Relaxed structures: Cu2ZnGeS3Te

One point defect at a time was put into Cu2ZnGeS3Te: Zn vacancy; Zn-on-Te antisite. The perfect cell has 32 atoms. Its lattice was held, and the atoms relaxed.

Cu2ZnGeS3Te (Cm), relaxed in PBEsol:
{"group": "Cm", "cell": {"a": 7.736, "b": 7.619, "c": 6.637, "beta": 124.99}, "sites": [["Cu", "4b", 0.0015, 0.2195, 0.0009], ["Ge", "2a", 0.4682, 0.5, 0.4674], ["S", "2a", 0.3598, 0.5, 0.7215], ["S", "4b", 0.3557, 0.2578, 0.2141], ["Te", "2a", 0.3717, 0, 0.7499], ["Zn", "2a", 0.4918, 0, 0.4563]]}

A neutral Zn vacancy in Cu2ZnGeS3Te (Cm), 32-atom cell, relaxed in r2SCAN:
31
Lattice="-7.7849 0 -0.0023 3.8304 7.6578 -5.491 3.8304 -7.6578 -5.491" pbc="T T T"
Ge 5.624 0 -8.277
Te 0.121 0 -7.129
S 3.736 0 -7.086
S -0.052 -3.826 -7.038
S -0.052 3.826 -7.038
Te 3.755 -3.815 -6.849
Te 3.755 3.815 -6.849
Cu -0.062 -2.021 -5.596
Cu -0.062 2.021 -5.596
Cu -3.955 -5.961 -5.456
Cu -0.093 -5.468 -5.456
Cu -3.928 -1.594 -5.525
Cu -3.928 1.594 -5.525
Cu -0.093 5.468 -5.456
Cu -3.955 5.961 -5.456
S -2.031 -5.589 -4.292
S -1.982 -1.917 -4.31
S 1.883 -1.833 -4.273
S 1.883 1.833 -4.273
S -1.982 1.917 -4.31
S -2.031 5.589 -4.292
S 1.86 -5.83 -4.243
S 1.86 5.83 -4.243
Ge -2.092 -3.814 -2.995
Zn 2.009 -3.841 -2.954
Zn -1.888 0 -2.952
Ge -2.092 3.814 -2.995
Zn 2.009 3.841 -2.954
Ge 1.803 0 -2.902
S -0.015 0 -1.502
Te -3.945 0 -1.322

A neutral Zn vacancy in Cu2ZnGeS3Te (Cm), 32-atom cell, relaxed in PBEsol:
31
Lattice="-7.7357 0 -0.0015 3.8068 7.6192 -5.4366 3.8068 -7.6192 -5.4366" pbc="T T T"
Ge 5.585 0 -8.187
Te 0.163 0 -7.077
S 3.672 0 -7.01
S -0.065 -3.809 -6.943
S -0.065 3.809 -6.943
Te 3.743 -3.796 -6.76
Te 3.743 3.796 -6.76
Cu -0.045 -2.008 -5.543
Cu -3.904 -1.579 -5.456
Cu -3.904 1.579 -5.456
Cu -0.045 2.008 -5.543
Cu -3.934 -5.938 -5.392
Cu -0.099 -5.445 -5.39
Cu -0.099 5.445 -5.39
Cu -3.934 5.938 -5.392
S -1.957 -1.893 -4.306
S 1.876 -1.84 -4.258
S 1.876 1.84 -4.258
S -1.957 1.893 -4.306
S 1.844 -5.789 -4.219
S -2.023 -5.595 -4.245
S -2.023 5.595 -4.245
S 1.844 5.789 -4.219
Ge -2.079 -3.788 -2.965
Ge -2.079 3.788 -2.965
Zn 1.999 -3.818 -2.928
Zn -1.872 0 -2.935
Ge 1.787 0 -2.876
Zn 1.999 3.818 -2.928
S -0.034 0 -1.464
Te -3.907 0 -1.299

A neutral Zn-on-Te antisite in Cu2ZnGeS3Te (Cm), 32-atom cell, relaxed in r2SCAN:
32
Lattice="-7.7849 0 -0.0023 3.8304 7.6578 -5.491 3.8304 -7.6578 -5.491" pbc="T T T"
Zn 2.012 0 -8.332
Ge 5.797 0 -8.311
S -0.099 -3.74 -7.077
S -0.099 3.74 -7.077
S 3.866 0 -7.021
Te 3.781 -3.842 -6.886
Te 3.781 3.842 -6.886
Zn 0.075 0 -6.785
Cu 3.781 -5.977 -5.477
Cu -0.128 -5.467 -5.544
Cu 3.839 -1.688 -5.521
Cu 3.839 1.688 -5.521
Cu -0.128 5.467 -5.544
Cu 3.781 5.977 -5.477
Cu -0.001 -2.196 -5.43
Cu -0.001 2.196 -5.43
S 1.807 -5.828 -4.323
S -2.055 -5.718 -4.272
S -1.997 -1.969 -4.339
S 1.914 -1.84 -4.292
S 1.914 1.84 -4.292
S -1.997 1.969 -4.339
S -2.055 5.718 -4.272
S 1.807 5.828 -4.323
Zn 1.976 -3.894 -3.042
Zn -1.874 0 -2.989
Zn 1.976 3.894 -3.042
Ge -2.08 -3.855 -2.947
Ge 1.78 0 -2.922
Ge -2.08 3.855 -2.947
S -0.024 0 -1.552
Te -3.952 0 -1.396

A neutral Zn-on-Te antisite in Cu2ZnGeS3Te (Cm), 32-atom cell, relaxed in PBEsol:
32
Lattice="-7.7357 0 -0.0015 3.8068 7.6192 -5.4366 3.8068 -7.6192 -5.4366" pbc="T T T"
Zn 2.02 0 -8.304
Ge -1.936 0 -8.22
S -0.121 -3.728 -6.985
S -0.121 3.728 -6.985
S 3.832 0 -6.947
Te 3.767 -3.818 -6.804
Te 3.767 3.818 -6.804
Zn 0.144 0 -6.643
Cu -0.129 -5.436 -5.483
Cu 3.812 -1.669 -5.467
Cu 3.812 1.669 -5.467
Cu -0.129 5.436 -5.483
Cu 3.754 -5.944 -5.425
Cu -0.01 -2.197 -5.363
Cu -0.01 2.197 -5.363
Cu 3.754 5.944 -5.425
S 1.797 -5.791 -4.296
S -2.046 -5.703 -4.257
S -1.988 -1.94 -4.318
S 1.903 -1.845 -4.271
S 1.903 1.845 -4.271
S -1.988 1.94 -4.318
S -2.046 5.703 -4.257
S 1.797 5.791 -4.296
Zn 1.962 -3.872 -3.019
Zn -1.86 0 -2.965
Zn 1.962 3.872 -3.019
Ge -2.074 -3.831 -2.916
Ge 1.76 0 -2.89
Ge -2.074 3.831 -2.916
S -0.046 0 -1.508
Te -3.918 0 -1.364
